Relaxed structures: NaCrS2

In strained NaCrS2, one S atom in 14 was replaced by P or Cl. All runs used one cell of 28 atoms, in which the atoms and the lattice normal to the strained plane relaxed.

NaCrS2 (R-3m), under -3% of biaxial strain in the (0001) plane, spin-polarized, relaxed in PBEsol (Quantum ESPRESSO):
{"group": "R-3m", "cell": {"a": 3.431, "c": 19.723}, "sites": [["Cr", "3a", 0, 0, 0], ["Na", "3b", 0, 0, 0.5], ["S", "6c", 0, 0, 0.2672]]}

P substituting for S in NaCrS2 (R-3m), under -3% of biaxial strain in the (0001) plane, 1 in 14, spin-polarized, relaxed in PBEsol (Quantum ESPRESSO):
{"group": "R3", "cell": {"a": 9.077, "c": 19.813}, "sites": [["Cr", "3a", 0, 0, 0.572], ["Cr", "9b", 0.0498, 0.8114, 0.2385], ["Cr", "9b", 0.1508, 0.4377, 0.5708], ["Na", "3a", 0, 0, 0.0727], ["Na", "9b", 0.0481, 0.808, 0.7362], ["Na", "9b", 0.1405, 0.4288, 0.0724], ["P", "3a", 0, 0, 0.8351], ["S", "3a", 0, 0, 0.3048], ["S", "9b", 0.0474, 0.8084, 0.5062], ["S", "9b", 0.0489, 0.8099, 0.9714], ["S", "9b", 0.1422, 0.4282, 0.3035], ["S", "9b", 0.143, 0.4269, 0.8396]]}

Cl substituting for S in NaCrS2 (R-3m), under -3% of biaxial strain in the (0001) plane, 1 in 14, spin-polarized, relaxed in PBEsol (Quantum ESPRESSO):
{"group": "R3", "cell": {"a": 9.077, "c": 19.705}, "sites": [["Cl", "3a", 0, 0, 0.8328], ["Cr", "3a", 0, 0, 0.5715], ["Cr", "9b", 0.0467, 0.8087, 0.2382], ["Cr", "9b", 0.1379, 0.422, 0.5737], ["Na", "3a", 0, 0, 0.0724], ["Na", "9b", 0.0497, 0.8033, 0.7368], ["Na", "9b", 0.1441, 0.4299, 0.0718], ["S", "3a", 0, 0, 0.3045], ["S", "9b", 0.0482, 0.8109, 0.9708], ["S", "9b", 0.0488, 0.8094, 0.5051], ["S", "9b", 0.1418, 0.4275, 0.8387], ["S", "9b", 0.1438, 0.4295, 0.3045]]}
